Relaxed structures: Cs5HBr4

In Cs5HBr4, one Br atom in 12 (site 2 of 2) was replaced by S, Cl or Se. All runs used one cell of 30 atoms, in which the atoms and the lattice relaxed.

Cs5HBr4 (Fmmm), relaxed in r2SCAN:
{"group": "Fmmm", "cell": {"a": 7.237, "b": 7.238, "c": 35.813}, "sites": [["Br", "8i", 0, 0, 0.0988], ["Br", "8i", 0, 0, 0.3026], ["Cs", "4a", 0, 0, 0], ["Cs", "8i", 0, 0, 0.1999], ["Cs", "8i", 0, 0, 0.4062], ["H", "4b", 0, 0, 0.5]]}

Cs5HBr4 (Fmmm), relaxed in PBEsol:
{"group": "Fmmm", "cell": {"a": 7.115, "b": 7.117, "c": 35.203}, "sites": [["Br", "8i", 0, 0, 0.0986], ["Br", "8i", 0, 0, 0.3026], ["Cs", "4a", 0, 0, 0], ["Cs", "8i", 0, 0, 0.1999], ["Cs", "8i", 0, 0, 0.4064], ["H", "4b", 0, 0, 0.5]]}

Cs5HBr4 (Fmmm), relaxed in r2SCAN+D3(BJ):
{"group": "Fmmm", "cell": {"a": 7.18, "b": 7.181, "c": 35.52}, "sites": [["Br", "8i", 0, 0, 0.0991], ["Br", "8i", 0, 0, 0.3029], ["Cs", "4a", 0, 0, 0], ["Cs", "8i", 0, 0, 0.2002], ["Cs", "8i", 0, 0, 0.4065], ["H", "4b", 0, 0, 0.5]]}

S substituting for Br (site 2 of 2) in Cs5HBr4 (Fmmm), 1 in 12, spin-polarized, relaxed in r2SCAN (doubtful: the cells may differ in a second way, such as a distortion that only some of them made, so their differences needn't come from the stated change):
30
Lattice="5.0962 5.0962 0 10.2699 -5.1737 0 -2.5481 -2.5481 -17.914" pbc="T T T"
H 5.47 -5.47 -17.899
H 4.8 0.296 -17.899
Cs 2.548 2.548 -17.892
H 0 0 -17.834
Cs 5.156 -5.156 -14.518
Cs 5.114 -0.018 -14.518
Br 2.58 -2.58 -14.424
Br 7.689 -2.593 -14.424
Cs 0 0 -14.405
Br 2.548 2.548 -14.332
Br 5.13 -0.034 -10.878
Br 10.236 -0.043 -10.878
Br 0 0 -10.823
Cs 2.575 -2.575 -10.73
Cs 7.695 -2.599 -10.73
Cs 2.548 2.548 -10.622
Cs 10.301 -0.108 -7.175
Cs 0 0 -7.166
Cs 5.065 0.031 -7.175
Br 2.595 -2.595 -7.07
Br 7.675 -2.579 -7.07
S 2.548 2.548 -7.13
Cs 2.548 2.548 -3.71
Br 0 0 -3.509
Br 5.129 -0.033 -3.478
Br 10.237 -0.045 -3.478
Cs 7.7 -2.604 -3.425
Cs 7.666 2.526 -3.425
Cs 10.614 -0.421 -0.004
Cs 4.752 0.344 -0.004

S substituting for Br (site 2 of 2) in Cs5HBr4 (Fmmm), 1 in 12, spin-polarized, relaxed in PBEsol (doubtful: the cells may differ in a second way, such as a distortion that only some of them made, so their differences needn't come from the stated change):
30
Lattice="5.0054 5.0054 0 10.1011 -5.0957 0 -2.5027 -2.5027 -17.6177" pbc="T T T"
H 5.429 -5.429 -17.595
H 4.672 0.333 -17.595
Cs 2.503 2.503 -17.598
H 0 0 -17.534
Cs 5.076 -5.076 -14.276
Cs 5.025 -0.019 -14.276
Br 7.559 -2.554 -14.2
Br 2.542 -2.542 -14.2
Cs 0 0 -14.145
Br 2.503 2.503 -14.101
Br 5.047 -0.042 -10.706
Br 10.06 -0.049 -10.706
Br 0 0 -10.64
Cs 7.567 -2.562 -10.548
Cs 2.534 -2.534 -10.548
Cs 2.503 2.503 -10.426
Cs 10.143 -0.133 -7.058
Cs 4.963 0.042 -7.058
Br 2.557 -2.557 -6.951
Br 7.544 -2.539 -6.951
Cs 0 0 -7.048
S 2.503 2.503 -7.015
Cs 2.503 2.503 -3.687
Cs 7.575 -2.57 -3.379
Br 0 0 -3.447
Br 5.049 -0.043 -3.402
Br 10.058 -0.047 -3.402
Cs 7.531 2.48 -3.379
Cs 10.468 -0.458 -0.006
Cs 4.638 0.367 -0.006

Cl substituting for Br (site 2 of 2) in Cs5HBr4 (Fmmm), 1 in 12, relaxed in r2SCAN (doubtful: the cells may differ in a second way, such as a distortion that only some of them made, so their differences needn't come from the stated change):
30
Lattice="5.1094 5.1094 0.0005 10.2408 -5.1314 0.0002 -2.5555 -2.5555 -17.8281" pbc="T T T"
H 5.483 -5.25 -17.819
H 10.182 -5.168 -17.814
Cs 7.838 -2.983 -17.821
Cs 12.764 -2.586 -17.805
Cs 2.127 -2.381 -17.821
H 4.969 0.373 -17.819
Cs 5.115 -5.118 -14.524
Cs 5.101 0.006 -14.524
Cs 10.221 -5.129 -14.382
Br 7.669 -2.555 -14.316
Br 2.555 -2.55 -14.316
Br 12.776 -2.574 -14.24
Br 5.099 0.01 -10.787
Br 10.229 -0.011 -10.786
Br 10.224 -5.127 -10.735
Cs 2.563 -2.564 -10.693
Cs 7.655 -2.547 -10.693
Cs 12.779 -2.572 -10.602
Cs 10.225 -5.126 -7.115
Cl 12.779 -2.571 -7.061
Cs 10.272 -0.054 -7.117
Cs 5.056 0.053 -7.117
Br 2.562 -2.563 -7.014
Br 7.657 -2.547 -7.014
Br 10.222 -5.129 -3.53
Cs 12.776 -2.574 -3.539
Br 5.103 0.012 -3.499
Br 10.231 -0.007 -3.499
Cs 7.662 -2.555 -3.277
Cs 7.664 2.552 -3.277

Cl substituting for Br (site 2 of 2) in Cs5HBr4 (Fmmm), 1 in 12, relaxed in PBEsol (doubtful: the cells may differ in a second way, such as a distortion that only some of them made, so their differences needn't come from the stated change):
30
Lattice="5.0297 5.0297 0.0006 10.0839 -5.0542 0.0003 -2.5159 -2.5159 -17.5108" pbc="T T T"
Cs 7.56 -7.557 -17.487
H 5.476 -5.172 -17.503
H 9.988 -5.128 -17.482
Cs 7.734 -3.005 -17.504
Cs 2.028 -2.328 -17.504
H 4.89 0.443 -17.503
Cs 5.039 -5.042 -14.286
Cs 5.021 0.006 -14.286
Cs 10.062 -5.054 -14.12
Br 2.518 -2.512 -14.073
Br 7.551 -2.515 -14.073
Br 12.577 -2.54 -13.988
Br 5.019 0.008 -10.597
Br 10.071 -0.014 -10.597
Br 10.067 -5.05 -10.543
Cs 2.524 -2.526 -10.507
Cs 7.536 -2.509 -10.507
Cs 12.582 -2.535 -10.416
Cs 10.068 -5.049 -6.988
Cs 10.109 -0.051 -6.987
Cs 4.982 0.046 -6.987
Br 2.521 -2.522 -6.887
Br 7.541 -2.512 -6.886
Cl 12.582 -2.534 -6.938
Br 10.063 -5.054 -3.466
Cs 12.578 -2.539 -3.488
Br 5.025 0.011 -3.426
Br 10.074 -0.007 -3.425
Cs 7.545 -2.518 -3.199
Cs 7.545 2.512 -3.198

Cl substituting for Br (site 2 of 2) in Cs5HBr4 (Fmmm), 1 in 12, relaxed in r2SCAN+D3(BJ) (doubtful: the cells may differ in a second way, such as a distortion that only some of them made, so their differences needn't come from the stated change):
30
Lattice="5.067 5.067 0 10.1496 -5.0826 0 -2.5334 -2.5334 -17.6872" pbc="T T T"
H 5.363 -5.196 -17.679
H 10.137 -5.073 -17.684
Cs 7.75 -2.89 -17.681
Cs 12.619 -2.592 -17.663
Cs 2.172 -2.378 -17.681
H 4.932 0.302 -17.679
Cs 5.068 -5.07 -14.408
Cs 5.058 0.007 -14.408
Cs 10.133 -5.077 -14.291
Br 2.531 -2.527 -14.186
Br 7.601 -2.53 -14.186
Br 12.668 -2.542 -14.118
Br 10.135 -5.076 -10.664
Br 5.055 0.012 -10.716
Br 10.14 -0.006 -10.716
Cs 2.538 -2.539 -10.597
Cs 7.589 -2.523 -10.597
Cs 12.669 -2.542 -10.51
Cs 10.135 -5.075 -7.063
Cs 10.186 -0.053 -7.073
Cs 5.009 0.058 -7.073
Cl 12.669 -2.542 -6.998
Br 2.542 -2.543 -6.949
Br 7.586 -2.519 -6.949
Br 10.135 -5.076 -3.506
Cs 12.667 -2.543 -3.485
Br 5.059 0.011 -3.488
Br 10.139 -0.002 -3.488
Cs 7.592 -2.529 -3.25
Cs 7.599 2.531 -3.25

Se substituting for Br (site 2 of 2) in Cs5HBr4 (Fmmm), 1 in 12, spin-polarized, relaxed in r2SCAN (doubtful: the cells may differ in a second way, such as a distortion that only some of them made, so their differences needn't come from the stated change):
30
Lattice="5.1084 5.1084 0 10.2998 -5.1914 0 -2.5542 -2.5542 -17.935" pbc="T T T"
H 5.49 -5.49 -17.914
H 0 0 -17.912
H 4.81 0.298 -17.914
Cs 2.554 2.554 -17.925
Cs 5.167 -5.167 -14.54
Cs 5.133 -0.024 -14.54
Br 2.584 -2.584 -14.438
Br 7.716 -2.608 -14.438
Cs 0 0 -14.439
Br 2.554 2.554 -14.377
Br 0 0 -10.855
Br 5.147 -0.038 -10.89
Br 10.261 -0.045 -10.89
Cs 2.579 -2.579 -10.745
Cs 7.721 -2.613 -10.745
Cs 2.554 2.554 -10.714
Cs 10.276 -0.059 -7.177
Cs 0 0 -7.172
Cs 5.133 -0.024 -7.177
Br 2.591 -2.591 -7.081
Br 7.709 -2.601 -7.081
Se 2.554 2.554 -7.114
Cs 2.554 2.554 -3.561
Br 0 0 -3.514
Br 5.15 -0.042 -3.476
Br 10.258 -0.041 -3.476
Cs 7.728 -2.62 -3.427
Cs 7.68 2.537 -3.427
Cs 10.634 -0.417 -0.002
Cs 4.774 0.334 -0.002

Se substituting for Br (site 2 of 2) in Cs5HBr4 (Fmmm), 1 in 12, spin-polarized, relaxed in PBEsol (doubtful: the cells may differ in a second way, such as a distortion that only some of them made, so their differences needn't come from the stated change):
30
Lattice="5.017 5.017 0 10.1271 -5.1102 0 -2.5085 -2.5085 -17.6521" pbc="T T T"
H 5.445 -5.445 -17.625
H 0 0 -17.58
H 4.682 0.335 -17.625
Cs 2.508 2.508 -17.64
Cs 5.087 -5.087 -14.306
Cs 5.04 -0.023 -14.306
Br 7.581 -2.564 -14.229
Br 2.546 -2.546 -14.229
Cs 0 0 -14.203
Br 2.508 2.508 -14.161
Br 0 0 -10.689
Br 5.063 -0.046 -10.725
Br 10.081 -0.047 -10.725
Cs 7.592 -2.575 -10.576
Cs 2.535 -2.535 -10.576
Cs 2.508 2.508 -10.543
Cs 10.12 -0.087 -7.065
Cs 0 0 -7.061
Cs 5.024 -0.007 -7.065
Br 2.558 -2.558 -6.971
Br 7.569 -2.552 -6.971
Se 2.508 2.508 -7.009
Br 0 0 -3.451
Cs 2.508 2.508 -3.532
Cs 7.601 -2.584 -3.383
Br 5.067 -0.05 -3.402
Br 10.077 -0.043 -3.402
Cs 7.544 2.49 -3.383
Cs 10.491 -0.458 0
Cs 4.653 0.364 0

Se substituting for Br (site 2 of 2) in Cs5HBr4 (Fmmm), 1 in 12, spin-polarized, relaxed in r2SCAN+D3(BJ) (doubtful: the cells may differ in a second way, such as a distortion that only some of them made, so their differences needn't come from the stated change):
30
Lattice="5.07 5.07 0 10.2101 -5.1401 0 -2.535 -2.535 -17.7746" pbc="T T T"
H 5.399 -5.399 -17.757
H 4.811 0.259 -17.757
Cs 2.535 2.535 -17.766
Cs 5.119 -5.119 -14.427
Cs 5.092 -0.022 -14.427
Br 2.56 -2.56 -14.291
Br 7.65 -2.58 -14.291
Cs 0 0 -14.334
Br 2.535 2.535 -14.24
Br 0 0 -10.767
Br 5.102 -0.032 -10.8
Br 10.178 -0.038 -10.8
Cs 2.555 -2.555 -10.641
Cs 7.655 -2.585 -10.641
Cs 2.535 2.535 -10.613
Cs 0 0 -7.111
Cs 5.096 -0.026 -7.12
Cs 10.184 -0.044 -7.12
Br 2.562 -2.562 -7.006
Br 7.648 -2.578 -7.006
Se 2.535 2.535 -7.033
Br 0 0 -3.493
Br 5.108 -0.038 -3.464
Br 10.172 -0.032 -3.464
Cs 2.535 2.535 -3.495
Cs 7.661 -2.591 -3.374
Cs 7.619 2.521 -3.374
Cs 10.501 -0.361 -0.003
Cs 4.779 0.291 -0.003
H 2.535 2.535 -0.002
